Relaxed structures: MgYPd2

In MgYPd2, every Mg atom was replaced by Al, Zn or Ag. Each began in the structure of MgYPd2, and the atoms and the lattice relaxed within its symmetry.

MgYPd2 (P4/mmm), relaxed in PBEsol (our DFT code):
{"group": "P4/mmm", "cell": {"a": 3.376, "c": 6.417}, "sites": [["Mg", "1b", 0, 0, 0.5], ["Pd", "2h", 0.5, 0.5, 0.2726], ["Y", "1a", 0, 0, 0]]}

MgYPd2 (P4/mmm), relaxed in LDA (VASP):
{"group": "P4/mmm", "cell": {"a": 3.338, "c": 6.359}, "sites": [["Mg", "1b", 0, 0, 0.5], ["Pd", "2h", 0.5, 0.5, 0.2735], ["Y", "1a", 0, 0, 0]]}

MgYPd2 (P4/mmm), relaxed in TM (VASP):
{"group": "P4/mmm", "cell": {"a": 3.387, "c": 6.44}, "sites": [["Mg", "1b", 0, 0, 0.5], ["Pd", "2h", 0.5, 0.5, 0.2746], ["Y", "1a", 0, 0, 0]]}

MgYPd2 (P4/mmm), relaxed in r2SCAN+rVV10 (our DFT code):
{"group": "P4/mmm", "cell": {"a": 3.386, "c": 6.447}, "sites": [["Mg", "1b", 0, 0, 0.5], ["Pd", "2h", 0.5, 0.5, 0.2746], ["Y", "1a", 0, 0, 0]]}

MgYPd2 (P4/mmm), relaxed in HSE06 (our DFT code):
{"group": "P4/mmm", "cell": {"a": 3.411, "c": 6.501}, "sites": [["Mg", "1b", 0, 0, 0.5], ["Pd", "2h", 0.5, 0.5, 0.2735], ["Y", "1a", 0, 0, 0]]}

MgYPd2 (P4/mmm), relaxed in HSEsol (our DFT code):
{"group": "P4/mmm", "cell": {"a": 3.372, "c": 6.445}, "sites": [["Mg", "1b", 0, 0, 0.5], ["Pd", "2h", 0.5, 0.5, 0.2737], ["Y", "1a", 0, 0, 0]]}

AlYPd2 (P4/mmm), relaxed in PBEsol (our DFT code):
{"group": "P4/mmm", "cell": {"a": 3.131, "c": 6.986}, "sites": [["Al", "1b", 0, 0, 0.5], ["Pd", "2h", 0.5, 0.5, 0.2944], ["Y", "1a", 0, 0, 0]]}

AlYPd2 (P4/mmm), relaxed in LDA (VASP):
{"group": "P4/mmm", "cell": {"a": 3.096, "c": 6.954}, "sites": [["Al", "1b", 0, 0, 0.5], ["Pd", "2h", 0.5, 0.5, 0.2943], ["Y", "1a", 0, 0, 0]]}

AlYPd2 (P4/mmm), relaxed in TM (VASP):
{"group": "P4/mmm", "cell": {"a": 3.137, "c": 7.023}, "sites": [["Al", "1b", 0, 0, 0.5], ["Pd", "2h", 0.5, 0.5, 0.2955], ["Y", "1a", 0, 0, 0]]}

AlYPd2 (P4/mmm), relaxed in r2SCAN+rVV10 (our DFT code):
{"group": "P4/mmm", "cell": {"a": 3.14, "c": 7.016}, "sites": [["Al", "1b", 0, 0, 0.5], ["Pd", "2h", 0.5, 0.5, 0.2951], ["Y", "1a", 0, 0, 0]]}

AlYPd2 (P4/mmm), relaxed in HSE06 (our DFT code):
{"group": "P4/mmm", "cell": {"a": 3.237, "c": 6.78}, "sites": [["Al", "1b", 0, 0, 0.5], ["Pd", "2h", 0.5, 0.5, 0.2931], ["Y", "1a", 0, 0, 0]]}

AlYPd2 (P4/mmm), relaxed in HSEsol (our DFT code):
{"group": "P4/mmm", "cell": {"a": 3.193, "c": 6.756}, "sites": [["Al", "1b", 0, 0, 0.5], ["Pd", "2h", 0.5, 0.5, 0.2932], ["Y", "1a", 0, 0, 0]]}

ZnYPd2 (P4/mmm), relaxed in PBEsol (our DFT code):
{"group": "P4/mmm", "cell": {"a": 3.329, "c": 6.204}, "sites": [["Pd", "2h", 0.5, 0.5, 0.282], ["Y", "1a", 0, 0, 0], ["Zn", "1b", 0, 0, 0.5]]}

ZnYPd2 (P4/mmm), relaxed in LDA (VASP):
{"group": "P4/mmm", "cell": {"a": 3.295, "c": 6.15}, "sites": [["Pd", "2h", 0.5, 0.5, 0.2823], ["Y", "1a", 0, 0, 0], ["Zn", "1b", 0, 0, 0.5]]}

ZnYPd2 (P4/mmm), relaxed in TM (VASP):
{"group": "P4/mmm", "cell": {"a": 3.327, "c": 6.262}, "sites": [["Pd", "2h", 0.5, 0.5, 0.2835], ["Y", "1a", 0, 0, 0], ["Zn", "1b", 0, 0, 0.5]]}

ZnYPd2 (P4/mmm), relaxed in r2SCAN+rVV10 (our DFT code):
{"group": "P4/mmm", "cell": {"a": 3.341, "c": 6.24}, "sites": [["Pd", "2h", 0.5, 0.5, 0.2833], ["Y", "1a", 0, 0, 0], ["Zn", "1b", 0, 0, 0.5]]}

ZnYPd2 (P4/mmm), relaxed in HSE06 (our DFT code):
{"group": "P4/mmm", "cell": {"a": 3.446, "c": 6.027}, "sites": [["Pd", "2h", 0.5, 0.5, 0.2751], ["Y", "1a", 0, 0, 0], ["Zn", "1b", 0, 0, 0.5]]}

ZnYPd2 (P4/mmm), relaxed in HSEsol (our DFT code):
{"group": "P4/mmm", "cell": {"a": 3.404, "c": 5.963}, "sites": [["Pd", "2h", 0.5, 0.5, 0.2758], ["Y", "1a", 0, 0, 0], ["Zn", "1b", 0, 0, 0.5]]}

AgYPd2 (P4/mmm), relaxed in PBEsol (our DFT code):
{"group": "P4/mmm", "cell": {"a": 3.477, "c": 5.909}, "sites": [["Ag", "1b", 0, 0, 0.5], ["Pd", "2h", 0.5, 0.5, 0.2603], ["Y", "1a", 0, 0, 0]]}

AgYPd2 (P4/mmm), relaxed in LDA (VASP):
{"group": "P4/mmm", "cell": {"a": 3.443, "c": 5.845}, "sites": [["Ag", "1b", 0, 0, 0.5], ["Pd", "2h", 0.5, 0.5, 0.2608], ["Y", "1a", 0, 0, 0]]}

AgYPd2 (P4/mmm), relaxed in TM (VASP):
{"group": "P4/mmm", "cell": {"a": 3.484, "c": 5.966}, "sites": [["Ag", "1b", 0, 0, 0.5], ["Pd", "2h", 0.5, 0.5, 0.2619], ["Y", "1a", 0, 0, 0]]}

AgYPd2 (P4/mmm), relaxed in r2SCAN+rVV10 (our DFT code):
{"group": "P4/mmm", "cell": {"a": 3.496, "c": 5.945}, "sites": [["Ag", "1b", 0, 0, 0.5], ["Pd", "2h", 0.5, 0.5, 0.2606], ["Y", "1a", 0, 0, 0]]}

AgYPd2 (P4/mmm), relaxed in HSE06 (our DFT code):
{"group": "P4/mmm", "cell": {"a": 3.516, "c": 6.013}, "sites": [["Ag", "1b", 0, 0, 0.5], ["Pd", "2h", 0.5, 0.5, 0.2576], ["Y", "1a", 0, 0, 0]]}

AgYPd2 (P4/mmm), relaxed in HSEsol (our DFT code):
{"group": "P4/mmm", "cell": {"a": 3.473, "c": 5.93}, "sites": [["Ag", "1b", 0, 0, 0.5], ["Pd", "2h", 0.5, 0.5, 0.2591], ["Y", "1a", 0, 0, 0]]}

AlYPd2 (P4/mmm), held on the lattice of MgYPd2, relaxed in r2SCAN (our DFT code):
{"group": "P4/mmm", "cell": {"a": 3.402, "c": 6.47}, "sites": [["Al", "1b", 0, 0, 0.5], ["Pd", "2h", 0.5, 0.5, 0.2876], ["Y", "1a", 0, 0, 0]]}

AlYPd2 (P4/mmm), held on the lattice of MgYPd2, relaxed in PBEsol (our DFT code):
{"group": "P4/mmm", "cell": {"a": 3.376, "c": 6.418}, "sites": [["Al", "1b", 0, 0, 0.5], ["Pd", "2h", 0.5, 0.5, 0.2864], ["Y", "1a", 0, 0, 0]]}

AlYPd2 (P4/mmm), held on the lattice of MgYPd2, relaxed in LDA (VASP):
{"group": "P4/mmm", "cell": {"a": 3.338, "c": 6.36}, "sites": [["Al", "1b", 0, 0, 0.5], ["Pd", "2h", 0.5, 0.5, 0.2862], ["Y", "1a", 0, 0, 0]]}

AlYPd2 (P4/mmm), held on the lattice of MgYPd2, relaxed in TM (VASP):
{"group": "P4/mmm", "cell": {"a": 3.387, "c": 6.441}, "sites": [["Al", "1b", 0, 0, 0.5], ["Pd", "2h", 0.5, 0.5, 0.2872], ["Y", "1a", 0, 0, 0]]}

AlYPd2 (P4/mmm), held on the lattice of MgYPd2, relaxed in r2SCAN+rVV10 (our DFT code):
{"group": "P4/mmm", "cell": {"a": 3.386, "c": 6.447}, "sites": [["Al", "1b", 0, 0, 0.5], ["Pd", "2h", 0.5, 0.5, 0.2873], ["Y", "1a", 0, 0, 0]]}

AlYPd2 (P4/mmm), held on the lattice of MgYPd2, relaxed in HSE06 (our DFT code):
{"group": "P4/mmm", "cell": {"a": 3.41, "c": 6.504}, "sites": [["Al", "1b", 0, 0, 0.5], ["Pd", "2h", 0.5, 0.5, 0.2879], ["Y", "1a", 0, 0, 0]]}

AlYPd2 (P4/mmm), held on the lattice of MgYPd2, relaxed in HSEsol (our DFT code):
{"group": "P4/mmm", "cell": {"a": 3.372, "c": 6.448}, "sites": [["Al", "1b", 0, 0, 0.5], ["Pd", "2h", 0.5, 0.5, 0.2878], ["Y", "1a", 0, 0, 0]]}
